Relaxed structures: Sc4CdPb

A uniaxial stress strained Sc4CdPb along [1-100]. Positive strain is tensile. The atoms and the rest of the lattice relaxed, so that the only stress is the imposed one.

Sc4CdPb (P-6m2), +1% uniaxial strain along [1-100], relaxed in PBEsol (VASP):
{"group": "Amm2", "cell": {"a": 6.183, "b": 4.982, "c": 8.765}, "sites": [["Cd", "2b", 0.5, 0, 0.6687], ["Pb", "2a", 0, 0, 0.9982], ["Sc", "2a", 0, 0, 0.6663], ["Sc", "2b", 0.5, 0, 0.0006], ["Sc", "4c", 0.2517, 0, 0.3331]]}

Sc4CdPb (P-6m2), +2% uniaxial strain along [1-100], relaxed in PBEsol (VASP):
{"group": "Amm2", "cell": {"a": 6.179, "b": 4.952, "c": 8.852}, "sites": [["Cd", "2b", 0.5, 0, 0.6708], ["Pb", "2a", 0, 0, 0.9961], ["Sc", "2a", 0, 0, 0.6658], ["Sc", "2b", 0.5, 0, 0.0014], ["Sc", "4c", 0.2517, 0, 0.3329]]}

Sc4CdPb (P-6m2), +3% uniaxial strain along [1-100], relaxed in PBEsol (VASP):
{"group": "Amm2", "cell": {"a": 6.177, "b": 4.921, "c": 8.938}, "sites": [["Cd", "2b", 0.5, 0, 0.6731], ["Pb", "2a", 0, 0, 0.994], ["Sc", "2a", 0, 0, 0.665], ["Sc", "2b", 0.5, 0, 0.0024], ["Sc", "4c", 0.2516, 0, 0.3328]]}

Sc4CdPb (P-6m2), +3% uniaxial strain along [1-100], other dimensions held, relaxed in PBEsol (VASP):
{"group": "Amm2", "cell": {"a": 6.188, "b": 5.01, "c": 8.938}, "sites": [["Cd", "2b", 0.5, 0, 0.6708], ["Pb", "2a", 0, 0, 0.9962], ["Sc", "2a", 0, 0, 0.6656], ["Sc", "2b", 0.5, 0, 0.0015], ["Sc", "4c", 0.2518, 0, 0.333]]}
